Mg2Ta2O7 (C2/m)

This crystal was modelled from Ca2Ta2O7 (C2/m) by replacing Ca by Mg.

The geometry is from r2SCAN (our DFT code, 500 eV cutoff) under symmetry constraints. Single-point runs followed with the hybrid HSE06 (VASP). Values from PBEsol (our DFT code) and the hybrid HSE03+SOC (our DFT code) follow a separate relaxation.

Computing times, on virtual CPUs of a shared AMD EPYC server
Method | k-points | One run
r2SCAN (our DFT code) | 5×5×5 | 52 s on 1 CPU
r2SCAN (VASP) | 5×5×5 | not given
PBEsol (our DFT code) | 5×5×5 | 22 s on 1 CPU
mBJ (VASP) | 5×5×5 | not given
mTASK (VASP) | 5×5×5 | not given
HSE06 (VASP) | 3×3×3 | not given
HSE03+SOC (our DFT code) | 3×3×3 | 3 min on 2 CPUs
HSE06+BSE (VASP) | 4×4×4 | not given
One run is the wall time to compute the 11-atom cell from scratch, at fixed geometry with those k-points, plus any analysis of its bands, orbitals and charges, which differs between methods. Semilocal runs correct the energies, forces and stresses of HSE03+SOC (our DFT code) for a coarse k-mesh, and a single run's time leaves them out. The time of a method with +BSE in its name includes its semilocal bands and screening, but not the run whose gap it borrows.

HSE03 is the screened hybrid HSE with about the range that was first printed for it, which is shorter than HSE06's.

Monoclinic, C2/m (No. 12), with a = 6.541 Å, b = 8.766 Å, c = 5.293 Å, β = 101.3°
O 2c (0, 0, 1/2), 4i (0.561, 0, 0.274), 8j (0.221, 0.176, 0.197)
Mg 4g (0, 0.314, 0)
Ta 4i (0.256, 0, 0.389)

Mg has 6 O at 2.01 to 2.27 Å; Ta has 5 O at 1.83 to 2.20 Å.

Property | Method and value
Band gap (eV) | r2SCAN gives 4.47, HSE06 gives 5.52, PBEsol gives 3.91, HSE03+SOC gives 5.38
Formation energy (eV/atom) | r2SCAN gives −3.034, PBEsol gives −2.828
Volume per atom (Å³) | r2SCAN gives 13.53, PBEsol gives 13.54, HSE03+SOC gives 13.59
Mean static permittivity | PBEsol gives 14.0
Bulk modulus (GPa) | PBEsol gives 107
Harmonic-mean electron mass (m_e) | r2SCAN gives 1.858, PBEsol gives 1.755
Harmonic-mean hole mass (m_e) | r2SCAN gives 1.59, PBEsol gives 1.60
Long-wavelength refractive index | PBEsol gives 1.88
Shear modulus (GPa) | PBEsol gives 32
Debye temperature from elasticity (K) | PBEsol gives 332
Highest TO phonon at Γ (cm⁻¹) | r2SCAN gives 958, PBEsol gives 942

In r2SCAN the gap is indirect; the valence edge is mainly O p; the conduction edge is mainly Ta d. Excitons were added by the Bethe-Salpeter equation (HSE06+BSE, in VASP), on PBEsol bands moved rigidly to the gap of HSE06. In tests, such excitons' binding energies lay up to 35% above those of published calculations. The ions are held still. In a polar crystal their screening weakens the real binding, at times severalfold if it is well under 1 eV. The equation's k-mesh and limited bands can put its refractive index 5% off, or 10% near the absorption edge. HSE06's gap is often 1 to 3 eV too narrow in a wide-gap crystal, and about 1 eV in a thin film, which puts the excitons too low by as much, and an index up to 15% too high. In HSE06+BSE, the lowest direct exciton's binding energy is 1.19 eV, the lowest bright exciton's energy is 4.47 eV and the mean refractive index at 589 nm is 1.97. The binding energy counts from the smallest direct gap, and that exciton is bright.

At 0 K, r2SCAN finds a vibration that is very soft or unstable, though PBEsol finds no imaginary vibration at the zone centre.